Crystal record: Ti12Al6C5N (P-31m)

Ti12Al6C5N was modelled from Ti2AlN (P63/mmc) by replacing 83.3% of the N by C in an ordered pattern.

Method
VASP relaxed the cell in r2SCAN, with PBE PAW potentials (C, N, Al, Ti_sv), a 520 eV cutoff, Gaussian smearing of 0.1 eV. A copy was also relaxed with the machine-learned potential PET-OMat-S and rMS-RPBEl (VASP).

Computing times, on virtual CPUs of a shared Intel Xeon server
Method | k-points | One run
r2SCAN (VASP) | 7×7×2 | not given
r2SCAN (GPAW) | 7×7×2 | 16 min on 8 CPUs
r2SCAN+rVV10 (VASP) | 7×7×2 | not given
rMS-RPBEl (VASP) | 7×7×2 | not given
PET-OMat-S | n/a | under 1 s on 1 CPU
One run is the wall time to compute the 24-atom cell from scratch, at fixed geometry with those k-points, plus any analysis of its bands, orbitals and charges, which differs between methods.

The formation energy's elemental references include diamond-cubic C. rMS-RPBEl is a regularised meta-GGA “made simple”, meant for molecules on metals. The density of states is a broadened average over interpolated bands, and can be 20% or more from the value at the Fermi level itself.

Structure
Trigonal, P-31m (No. 162), with a = 5.280 Å, c = 13.664 Å
C 2c (1/3, 2/3, 0), 1a (0, 0, 0), 2d (1/3, 2/3, 1/2)
N 1b (0, 0, 1/2)
Al 6k (0, 0.3339, 0.2508)
Ti 6k (0, 0.3310, 0.5836), 6k (0, 2/3, 0.0842)

Properties
Property | Method and value
Formation energy (eV/atom) | r2SCAN gives −0.911, PET-OMat-S gives −0.818, rMS-RPBEl gives −0.821
Volume per atom (Å³) | r2SCAN gives 13.75, PET-OMat-S gives 13.87, rMS-RPBEl gives 13.91
Bulk modulus (GPa) | PET-OMat-S gives 135
Density of states within 0.4 eV of E_F (states/eV per atom) | r2SCAN gives 0.38, rMS-RPBEl gives 0.39

It has no band gap in r2SCAN, and the states at the Fermi level are mainly Ti d.

Stability
At 0 K, PET-OMat-S finds no imaginary vibration at the zone centre. Its r2SCAN energy of mixing from Ti2AlN and Ti2AlC in the P63/mmc structure is −6 meV/atom.